Relaxed structures: BaW4O12

In BaW4O12, one W atom in 8 was replaced by Ti, Mo or Sn. All runs used one cell of 34 atoms, in which the atoms and the lattice relaxed.

BaW4O12 (Im-3m), relaxed in r2SCAN (our DFT code):
{"group": "Im-3m", "cell": {"a": 7.722}, "sites": [["Ba", "2a", 0, 0, 0], ["O", "24h", 0, 0.2489, 0.2489], ["W", "8c", 0.25, 0.25, 0.25]]}

BaW4O12 (Im-3m), relaxed in PBEsol (our DFT code):
{"group": "Im-3m", "cell": {"a": 7.713}, "sites": [["Ba", "2a", 0, 0, 0], ["O", "24h", 0, 0.2487, 0.2487], ["W", "8c", 0.25, 0.25, 0.25]]}

BaW4O12 (Im-3m), relaxed in r2SCAN+SOC (our DFT code):
{"group": "Im-3m", "cell": {"a": 7.721}, "sites": [["Ba", "2a", 0, 0, 0], ["O", "24h", 0, 0.2488, 0.2488], ["W", "8c", 0.25, 0.25, 0.25]]}

BaW4O12 (Im-3m), relaxed in optB88-vdW (CP2K):
{"group": "Im-3m", "cell": {"a": 7.753}, "sites": [["Ba", "2a", 0, 0, 0], ["O", "24h", 0, 0.2492, 0.2492], ["W", "8c", 0.25, 0.25, 0.25]]}

Ti substituting for W in BaW4O12 (Im-3m), 1 in 8, relaxed in r2SCAN (our DFT code):
{"group": "R-3m", "cell": {"a": 10.931, "c": 13.355}, "sites": [["Ba", "6c", 0, 0, 0.2474], ["O", "18h", 0.0828, 0.1656, 0.416], ["O", "18h", 0.0847, 0.1694, 0.9131], ["O", "36i", 0.001, 0.2492, 0.2508], ["Ti", "3a", 0, 0, 0], ["W", "3b", 0, 0, 0.5], ["W", "9d", 0, 0.5, 0.5], ["W", "9e", 0, 0.5, 0]]}

Ti substituting for W in BaW4O12 (Im-3m), 1 in 8, relaxed in PBEsol (our DFT code):
{"group": "R-3m", "cell": {"a": 10.915, "c": 13.341}, "sites": [["Ba", "6c", 0, 0, 0.2472], ["O", "18h", 0.0827, 0.1655, 0.4159], ["O", "18h", 0.0844, 0.1688, 0.9131], ["O", "36i", 0.0009, 0.2489, 0.2508], ["Ti", "3a", 0, 0, 0], ["W", "3b", 0, 0, 0.5], ["W", "9d", 0, 0.5, 0.5], ["W", "9e", 0, 0.5, 0]]}

Ti substituting for W in BaW4O12 (Im-3m), 1 in 8, relaxed in r2SCAN+SOC (our DFT code):
{"group": "R-3m", "cell": {"a": 10.928, "c": 13.352}, "sites": [["Ba", "6c", 0, 0, 0.2473], ["O", "18h", 0.0828, 0.1656, 0.416], ["O", "18h", 0.0847, 0.1695, 0.9131], ["O", "36i", 0.001, 0.2492, 0.2508], ["Ti", "3a", 0, 0, 0], ["W", "3b", 0, 0, 0.5], ["W", "9d", 0, 0.5, 0.5], ["W", "9e", 0, 0.5, 0]]}

Ti substituting for W in BaW4O12 (Im-3m), 1 in 8, relaxed in optB88-vdW (CP2K):
{"group": "R-3m", "cell": {"a": 10.98, "c": 13.408}, "sites": [["Ba", "6c", 0, 0, 0.2474], ["O", "18h", 0.0828, 0.1657, 0.4162], ["O", "18h", 0.0851, 0.1702, 0.9134], ["O", "36i", 0.0011, 0.2496, 0.2508], ["Ti", "3a", 0, 0, 0], ["W", "3b", 0, 0, 0.5], ["W", "9d", 0, 0.5, 0.5], ["W", "9e", 0, 0.5, 0]]}

Mo substituting for W in BaW4O12 (Im-3m), 1 in 8, relaxed in r2SCAN (our DFT code):
{"group": "R-3m", "cell": {"a": 10.926, "c": 13.359}, "sites": [["Ba", "6c", 0, 0, 0.2489], ["Mo", "3a", 0, 0, 0], ["O", "18h", 0.0829, 0.1657, 0.4159], ["O", "18h", 0.0836, 0.1671, 0.9154], ["O", "36i", 0.0003, 0.249, 0.2502], ["W", "3b", 0, 0, 0.5], ["W", "9d", 0, 0.5, 0.5], ["W", "9e", 0, 0.5, 0]]}

Mo substituting for W in BaW4O12 (Im-3m), 1 in 8, relaxed in PBEsol (our DFT code):
{"group": "R-3m", "cell": {"a": 10.912, "c": 13.339}, "sites": [["Ba", "6c", 0, 0, 0.2489], ["Mo", "3a", 0, 0, 0], ["O", "18h", 0.0828, 0.1657, 0.4158], ["O", "18h", 0.0833, 0.1667, 0.9155], ["O", "36i", 0.0003, 0.2487, 0.2501], ["W", "3b", 0, 0, 0.5], ["W", "9d", 0, 0.5, 0.5], ["W", "9e", 0, 0.5, 0]]}

Mo substituting for W in BaW4O12 (Im-3m), 1 in 8, relaxed in r2SCAN+SOC (our DFT code):
{"group": "R-3m", "cell": {"a": 10.924, "c": 13.357}, "sites": [["Ba", "6c", 0, 0, 0.249], ["Mo", "3a", 0, 0, 0], ["O", "18h", 0.0829, 0.1658, 0.4159], ["O", "18h", 0.0836, 0.1671, 0.9154], ["O", "36i", 0.0003, 0.2489, 0.2502], ["W", "3b", 0, 0, 0.5], ["W", "9d", 0, 0.5, 0.5], ["W", "9e", 0, 0.5, 0]]}

Mo substituting for W in BaW4O12 (Im-3m), 1 in 8, relaxed in optB88-vdW (CP2K):
{"group": "R-3m", "cell": {"a": 10.981, "c": 13.415}, "sites": [["Ba", "6c", 0, 0, 0.2488], ["Mo", "3a", 0, 0, 0], ["O", "18h", 0.0829, 0.1658, 0.4161], ["O", "18h", 0.0844, 0.1688, 0.9156], ["O", "36i", 0.0006, 0.2493, 0.2502], ["W", "3b", 0, 0, 0.5], ["W", "9d", 0, 0.5, 0.5], ["W", "9e", 0, 0.5, 0]]}

Sn substituting for W in BaW4O12 (Im-3m), 1 in 8, relaxed in r2SCAN (our DFT code):
{"group": "R-3m", "cell": {"a": 10.963, "c": 13.466}, "sites": [["Ba", "6c", 0, 0, 0.2506], ["O", "18h", 0.0827, 0.1654, 0.416], ["O", "18h", 0.0861, 0.1723, 0.9107], ["O", "36i", 0.0012, 0.2491, 0.251], ["Sn", "3a", 0, 0, 0], ["W", "3b", 0, 0, 0.5], ["W", "9d", 0, 0.5, 0.5], ["W", "9e", 0, 0.5, 0]]}

Sn substituting for W in BaW4O12 (Im-3m), 1 in 8, relaxed in PBEsol (our DFT code):
{"group": "R-3m", "cell": {"a": 10.95, "c": 13.463}, "sites": [["Ba", "6c", 0, 0, 0.251], ["O", "18h", 0.0827, 0.1654, 0.4158], ["O", "18h", 0.086, 0.1719, 0.9104], ["O", "36i", 0.001, 0.2489, 0.251], ["Sn", "3a", 0, 0, 0], ["W", "3b", 0, 0, 0.5], ["W", "9d", 0, 0.5, 0.5], ["W", "9e", 0, 0.5, 0]]}

Sn substituting for W in BaW4O12 (Im-3m), 1 in 8, relaxed in r2SCAN+SOC (our DFT code):
{"group": "R-3m", "cell": {"a": 10.96, "c": 13.461}, "sites": [["Ba", "6c", 0, 0, 0.2506], ["O", "18h", 0.0827, 0.1655, 0.416], ["O", "18h", 0.0862, 0.1723, 0.9107], ["O", "36i", 0.0012, 0.2491, 0.251], ["Sn", "3a", 0, 0, 0], ["W", "3b", 0, 0, 0.5], ["W", "9d", 0, 0.5, 0.5], ["W", "9e", 0, 0.5, 0]]}

Sn substituting for W in BaW4O12 (Im-3m), 1 in 8, relaxed in optB88-vdW (CP2K):
{"group": "R-3m", "cell": {"a": 11.012, "c": 13.558}, "sites": [["Ba", "6c", 0, 0, 0.2515], ["O", "18h", 0.0828, 0.1657, 0.4163], ["O", "18h", 0.0865, 0.173, 0.9102], ["O", "36i", 0.0012, 0.2495, 0.2512], ["Sn", "3a", 0, 0, 0], ["W", "3b", 0, 0, 0.5], ["W", "9d", 0, 0.5, 0.5], ["W", "9e", 0, 0.5, 0]]}
